Relaxed structures: BeO

In BeO, one O atom in 36 was replaced by H or P. All runs used one cell of 72 atoms, in which the atoms and the lattice relaxed.

H substituting for O in BeO (P63mc), 1 in 36, spin-polarized, relaxed in r2SCAN:
{"group": "P3m1", "cell": {"a": 8.059, "c": 8.804}, "sites": [["Be", "1a", 0, 0, 0.4936], ["Be", "1a", 0, 0, 0.9766], ["Be", "1b", "1/3", "2/3", 0.0014], ["Be", "1b", "1/3", "2/3", 0.5013], ["Be", "1c", "2/3", "1/3", 0.0017], ["Be", "1c", "2/3", "1/3", 0.5013], ["Be", "3d", 0.1109, 0.5555, 0.7522], ["Be", "3d", 0.1111, 0.2223, 0.2597], ["Be", "3d", 0.1113, 0.5557, 0.2512], ["Be", "3d", 0.1119, 0.2238, 0.7459], ["Be", "3d", 0.443, 0.2215, 0.2517], ["Be", "3d", 0.445, 0.2225, 0.7517], ["Be", "6e", 0.0005, 0.3319, 0.0003], ["Be", "6e", 0.3356, 0.0005, 0.5028], ["H", "1a", 0, 0, 0.1372], ["O", "1a", 0, 0, 0.6869], ["O", "1b", "1/3", "2/3", 0.19], ["O", "1b", "1/3", "2/3", 0.6901], ["O", "1c", "2/3", "1/3", 0.1902], ["O", "1c", "2/3", "1/3", 0.69], ["O", "3d", 0.1109, 0.5554, 0.9409], ["O", "3d", 0.111, 0.5555, 0.4391], ["O", "3d", 0.1129, 0.2258, 0.9321], ["O", "3d", 0.1142, 0.2283, 0.4452], ["O", "3d", 0.4443, 0.2222, 0.9401], ["O", "3d", 0.4446, 0.2223, 0.4399], ["O", "6e", 0.0007, 0.33, 0.19], ["O", "6e", 0.3354, 0.001, 0.6895]]}

H substituting for O in BeO (P63mc), 1 in 36, spin-polarized, relaxed in PBEsol:
{"group": "P3m1", "cell": {"a": 8.065, "c": 8.81}, "sites": [["Be", "1a", 0, 0, 0.4939], ["Be", "1a", 0, 0, 0.9761], ["Be", "1b", "1/3", "2/3", 0.0014], ["Be", "1b", "1/3", "2/3", 0.5012], ["Be", "1c", "2/3", "1/3", 0.0018], ["Be", "1c", "2/3", "1/3", 0.5014], ["Be", "3d", 0.1109, 0.2218, 0.2594], ["Be", "3d", 0.1109, 0.5555, 0.7523], ["Be", "3d", 0.1113, 0.5557, 0.2511], ["Be", "3d", 0.112, 0.2239, 0.7458], ["Be", "3d", 0.4429, 0.2214, 0.2517], ["Be", "3d", 0.4451, 0.2225, 0.7517], ["Be", "6e", 0.0004, 0.3318, 0.0003], ["Be", "6e", 0.3356, 0.0006, 0.5027], ["H", "1a", 0, 0, 0.1402], ["O", "1a", 0, 0, 0.6869], ["O", "1b", "1/3", "2/3", 0.1899], ["O", "1b", "1/3", "2/3", 0.69], ["O", "1c", "2/3", "1/3", 0.1902], ["O", "1c", "2/3", "1/3", 0.6899], ["O", "3d", 0.1108, 0.5554, 0.9409], ["O", "3d", 0.111, 0.5555, 0.4389], ["O", "3d", 0.1129, 0.2257, 0.9322], ["O", "3d", 0.1141, 0.2282, 0.4451], ["O", "3d", 0.4444, 0.2222, 0.9401], ["O", "3d", 0.4447, 0.2223, 0.4398], ["O", "6e", 0.0007, 0.3299, 0.1899], ["O", "6e", 0.3355, 0.001, 0.6894]]}

P substituting for O in BeO (P63mc), 1 in 36, spin-polarized, relaxed in r2SCAN:
{"group": "P3m1", "cell": {"a": 8.147, "c": 8.85}, "sites": [["Be", "1a", 0, 0, 0.4951], ["Be", "1a", 0, 0, 0.9607], ["Be", "1b", "1/3", "2/3", 0.502], ["Be", "1b", "1/3", "2/3", 0.9998], ["Be", "1c", "2/3", "1/3", 0.0019], ["Be", "1c", "2/3", "1/3", 0.5006], ["Be", "3d", 0.111, 0.5555, 0.7514], ["Be", "3d", 0.1118, 0.5559, 0.2511], ["Be", "3d", 0.1134, 0.2269, 0.7424], ["Be", "3d", 0.1297, 0.2594, 0.266], ["Be", "3d", 0.4444, 0.2222, 0.2507], ["Be", "3d", 0.4455, 0.2227, 0.7515], ["Be", "6e", 0.0016, 0.3335, 0.9983], ["Be", "6e", 0.3373, 0.0014, 0.5037], ["O", "1a", 0, 0, 0.6858], ["O", "1b", "1/3", "2/3", 0.19], ["O", "1b", "1/3", "2/3", 0.6896], ["O", "1c", "2/3", "1/3", 0.1899], ["O", "1c", "2/3", "1/3", 0.6899], ["O", "3d", 0.1116, 0.5558, 0.9388], ["O", "3d", 0.1116, 0.5558, 0.4398], ["O", "3d", 0.1154, 0.2307, 0.9251], ["O", "3d", 0.1161, 0.2321, 0.4484], ["O", "3d", 0.444, 0.222, 0.9403], ["O", "3d", 0.4446, 0.2223, 0.4393], ["O", "6e", 0.0019, 0.3411, 0.1897], ["O", "6e", 0.3371, 0.002, 0.6886], ["P", "1a", 0, 0, 0.1816]]}

P substituting for O in BeO (P63mc), 1 in 36, spin-polarized, relaxed in PBEsol:
{"group": "P3m1", "cell": {"a": 8.15, "c": 8.853}, "sites": [["Be", "1a", 0, 0, 0.494], ["Be", "1a", 0, 0, 0.9599], ["Be", "1b", "1/3", "2/3", 0.5021], ["Be", "1b", "1/3", "2/3", 0.9998], ["Be", "1c", "2/3", "1/3", 0.0019], ["Be", "1c", "2/3", "1/3", 0.5007], ["Be", "3d", 0.111, 0.5555, 0.7516], ["Be", "3d", 0.112, 0.556, 0.2513], ["Be", "3d", 0.1134, 0.2268, 0.742], ["Be", "3d", 0.1298, 0.2597, 0.2662], ["Be", "3d", 0.4442, 0.2221, 0.2507], ["Be", "3d", 0.4455, 0.2228, 0.7517], ["Be", "6e", 0.0015, 0.3332, 0.9985], ["Be", "6e", 0.3375, 0.0016, 0.5037], ["O", "1a", 0, 0, 0.6856], ["O", "1b", "1/3", "2/3", 0.19], ["O", "1b", "1/3", "2/3", 0.6897], ["O", "1c", "2/3", "1/3", 0.19], ["O", "1c", "2/3", "1/3", 0.6899], ["O", "3d", 0.1115, 0.5558, 0.939], ["O", "3d", 0.1117, 0.5558, 0.4397], ["O", "3d", 0.1154, 0.2308, 0.9251], ["O", "3d", 0.116, 0.2321, 0.4486], ["O", "3d", 0.4441, 0.222, 0.9404], ["O", "3d", 0.4446, 0.2223, 0.4393], ["O", "6e", 0.0016, 0.3409, 0.1896], ["O", "6e", 0.3372, 0.0021, 0.6886], ["P", "1a", 0, 0, 0.1814]]}
